Relaxed structures: BaThSb2

Films of BaThSb2 with (11-20) faces were cut to different thicknesses. Each has the bulk's composition, and bare surfaces. Indices refer to the conventional cell of the ordered crystal (R-3m). The in-plane lattice was held at the bulk's, and all atoms relaxed.

The (11-20) surface of BaThSb2 (R-3m), 4.6 Å film, relaxed in r2SCAN:
8
Lattice="8.4321 -0.0042 0 -2.6083 7.6989 0 0 0 15.3077" pbc="T T F"
Sb 1.685 1.714 6.426
Ba -1.304 3.849 6.431
Sb 4.139 5.981 6.426
Th 4.216 -0.002 7.111
Th 2.912 3.847 8.196
Ba 0 0 8.877
Sb 5.443 2.132 8.882
Sb 0.381 5.563 8.882

The (11-20) surface of BaThSb2 (R-3m), 4.6 Å film, relaxed in PBEsol:
8
Lattice="8.3044 0 0 -2.5651 7.5713 0 0 0 15.3077" pbc="T T F"
Ba -1.283 3.786 6.424
Sb 1.634 1.695 6.456
Sb 4.106 5.877 6.456
Th 4.152 0 7.075
Th 2.87 3.786 8.233
Ba 0 0 8.884
Sb 5.388 2.091 8.852
Sb 0.351 5.48 8.852

The (11-20) surface of BaThSb2 (R-3m), 6.9 Å film, relaxed in r2SCAN:
12
Lattice="8.4321 -0.0042 0 -2.6083 7.6989 0 0 0 17.6153" pbc="T T F"
Ba -1.304 3.849 6.339
Sb 1.867 1.908 6.441
Sb 3.957 5.786 6.441
Th 4.216 -0.002 6.82
Ba 0 0 8.808
Sb 5.572 1.994 8.808
Th 2.912 3.847 8.808
Sb 0.252 5.701 8.808
Th 4.216 -0.002 10.796
Sb 1.867 1.908 11.175
Sb 3.957 5.786 11.175
Ba -1.304 3.849 11.276

The (11-20) surface of BaThSb2 (R-3m), 6.9 Å film, relaxed in PBEsol:
12
Lattice="8.3044 0 0 -2.5651 7.5713 0 0 0 17.6153" pbc="T T F"
Ba -1.283 3.786 6.355
Sb 1.823 1.905 6.472
Sb 3.916 5.666 6.472
Th 4.152 0 6.884
Ba 0 0 8.808
Sb 5.519 1.995 8.808
Th 2.87 3.786 8.808
Sb 0.22 5.576 8.808
Th 4.152 0 10.731
Sb 1.823 1.905 11.143
Sb 3.916 5.666 11.143
Ba -1.283 3.786 11.261

The (11-20) surface of BaThSb2 (R-3m), 9.2 Å film, relaxed in r2SCAN:
16
Lattice="8.4321 -0.0042 0 -2.6083 7.6989 0 0 0 19.923" pbc="T T F"
Sb 1.836 1.89 6.401
Ba -1.304 3.849 6.447
Sb 3.988 5.804 6.401
Th 4.216 -0.002 6.859
Ba 0 0 8.647
Th 2.912 3.847 8.581
Sb 5.49 1.909 8.855
Sb 0.334 5.786 8.855
Sb 1.638 1.936 11.068
Sb 4.186 5.758 11.068
Th 4.216 -0.002 11.342
Ba -1.304 3.849 11.276
Th 2.912 3.847 13.064
Ba 0 0 13.476
Sb 5.292 1.955 13.522
Sb 0.531 5.74 13.522

The (11-20) surface of BaThSb2 (R-3m), 11.5 Å film, relaxed in r2SCAN:
20
Lattice="8.4321 -0.0042 0 -2.6083 7.6989 0 0 0 22.2307" pbc="T T F"
Sb 1.835 1.884 6.403
Ba -1.304 3.849 6.385
Sb 3.989 5.811 6.403
Th 4.216 -0.002 6.768
Ba 0 0 8.723
Th 2.912 3.847 8.657
Sb 5.494 1.895 8.796
Sb 0.33 5.8 8.796
Th 4.216 -0.002 11.115
Sb 1.74 2.026 11.115
Ba -1.304 3.849 11.115
Sb 4.084 5.669 11.115
Sb 5.494 1.895 13.435
Sb 0.33 5.8 13.435
Ba 0 0 13.508
Th 2.912 3.847 13.573
Th 4.216 -0.002 15.463
Sb 1.835 1.884 15.828
Ba -1.304 3.849 15.846
Sb 3.989 5.811 15.828

The (11-20) surface of BaThSb2 (R-3m), 11.5 Å film, relaxed in PBEsol:
20
Lattice="8.3044 0 0 -2.5651 7.5713 0 0 0 22.2307" pbc="T T F"
Sb 1.795 1.873 6.477
Ba -1.283 3.786 6.467
Sb 3.945 5.698 6.477
Th 4.152 0 6.825
Th 2.87 3.786 8.724
Ba 0 0 8.767
Sb 5.422 1.866 8.841
Sb 0.317 5.705 8.841
Th 4.152 0 11.115
Sb 1.689 1.992 11.115
Ba -1.283 3.786 11.115
Sb 4.051 5.579 11.115
Sb 5.422 1.866 13.39
Sb 0.317 5.705 13.39
Ba 0 0 13.464
Th 2.87 3.786 13.506
Th 4.152 0 15.406
Sb 1.795 1.873 15.754
Ba -1.283 3.786 15.763
Sb 3.945 5.698 15.754
